ScPb2BiO6 (P4/mmm)

ScPb2BiO6 was modelled from ScPb2NbO6 (P4/mmm; itself made from PbTiO3 by substitution) by replacing Nb by Bi.

How was it computed?
Structure relaxed by PBEsol in the program GPAW. Also run on that structure: the hybrid HSE06 (VASP). Relaxed separately: the machine-learned potential MACE-MPA-0+D3(BJ).

Computing times, on virtual CPUs of a shared server
Method | k-points | One run
PBEsol (GPAW) | 6×6×3 | 3.1 min on 2 CPUs
LAK (VASP) | 6×6×3 | not given
HSE06 (VASP) | 3×3×2 | not given
MACE-MPA-0+D3(BJ) | n/a | under 1 s on 1 CPU
One run is the wall time to compute the 10-atom cell from scratch, at fixed geometry with those k-points, plus any analysis of its bands, orbitals and charges, which differs between methods.

A machine-learned potential finds that this structure, once disturbed, distorts and gains at least 61 meV per atom. Spin-orbit coupling is left out of the properties listed below, though the crystal holds Bi and Pb.

Where are the atoms?
{"space_group": "P4/mmm (No. 123)", "abc_angstrom": [4.139, 4.139, 8.224], "angles": [90, 90, 90], "sites": [["O", "2f", 0, 0.5, 0], ["O", "2h", 0.5, 0.5, 0.2488], ["O", "2e", 0, 0.5, 0.5], ["Sc", "1d", 0.5, 0.5, 0.5], ["Bi", "1c", 0.5, 0.5, 0], ["Pb", "2g", 0, 0, 0.2856]]}

Sc has 6 O at 2.07 Å; Bi has 6 O at 2.05 to 2.07 Å.

What is known of its stability?
At 0 K, MACE-MPA-0+D3(BJ) finds it unstable, with imaginary vibration at the zone centre (down to 111i cm⁻¹).

What does the calculation predict?
Method | Band gap (eV) | Formation energy (eV/atom) | Volume per atom (Å³)
PBEsol | 0.19 | −1.598 | 14.09
HSE06 | 1.11 | n/a | n/a
MACE-MPA-0+D3(BJ) | n/a | −1.789 | 14.63

The PBEsol gap is so narrow that the bands may be crossed or inverted. In VASP, PBEsol gives a band gap of 0.08 eV.